Crystal record: RbMoF6 (R-3)

RbMoF6 was modelled from RbCrF6 (R-3) by replacing Cr by Mo.

How was it computed?
We optimised the atoms and lattice with plane-wave r2SCAN in our DFT code, keeping the symmetry. For comparison we relaxed it with the hybrid HSE06 (our DFT code).

Computing times, on virtual CPUs of a shared AMD EPYC server
Method | k-points | One run
r2SCAN (our DFT code) | 7×7×7 | 62 s on 1 CPU
r2SCAN+SOC (VASP) | 7×7×7 | not given
r2SCAN+rVV10 (our DFT code) | 7×7×7 | 45 s on 1 CPU
TASK (VASP) | 7×7×7 | not given
HSE03 (our DFT code) | 7×7×7 | 64 s on 8 CPUs
HSE06 (our DFT code) | 7×7×7 | 52 s on 8 CPUs
One run is the wall time to compute the 8-atom cell from scratch, at fixed geometry with those k-points, plus any analysis of its bands, orbitals and charges, which differs between methods.

Bulk RbMoF6 was computed with parallel spins. At its relaxed geometry under PBEsol, the lower of two antiparallel starts ends within 15 meV per magnetic atom, so the true order is left open.

Where are the atoms?
The crystal is trigonal (R-3). Its primitive cell in JSON:
{"lattice_angstrom": [[3.8156, -2.2029, 2.5322], [0.0, 4.4058, 2.5322], [-3.8156, -2.2029, 2.5322]], "species": ["F", "F", "F", "F", "F", "F", "Mo", "Rb"], "fractional": [[0.7011, 0.808, 0.4139], [0.2989, 0.192, 0.5861], [0.4139, 0.7011, 0.808], [0.5861, 0.2989, 0.192], [0.808, 0.4139, 0.7011], [0.192, 0.5861, 0.2989], [0.5, 0.5, 0.5], [0.0, 0.0, 0.0]]}

What is known of its stability?
At 0 K, r2SCAN finds it unstable, with imaginary vibration at the zone centre (down to 147i cm⁻¹), though PBEsol in our DFT code finds no imaginary vibration at the zone centre.

What does the calculation predict?
Property | Method and value
Band gap (eV) | r2SCAN gives 0.54, HSE06 gives 2.19
Formation energy (eV/atom) | r2SCAN gives −2.905, HSE06 gives −2.782
Spin moment per atom (μB) | r2SCAN gives 0.12, HSE06 gives 0.12
Volume per atom (Å³) | r2SCAN gives 15.96, HSE06 gives 17.72

In r2SCAN the valence edge is mainly Mo d and F p; the conduction edge is mainly Mo d and F p. PBEsol+DMFT in the program w2dynamics has no result, as its self-consistent loop didn't settle.

What has been measured?
The measured lattice constant a is 7.63 Å (quoted by Mazej et al., 2007), while r2SCAN gives 7.631 Å. The measured lattice constant c is 7.79 Å (quoted by Mazej et al., 2007), while r2SCAN gives 7.597 Å. The measured formation enthalpy is −2.719 eV/atom at 298 K (Burgess et al., 1974; one of 2 reports; it is an enthalpy at finite temperature), while r2SCAN gives −2.905 eV/atom.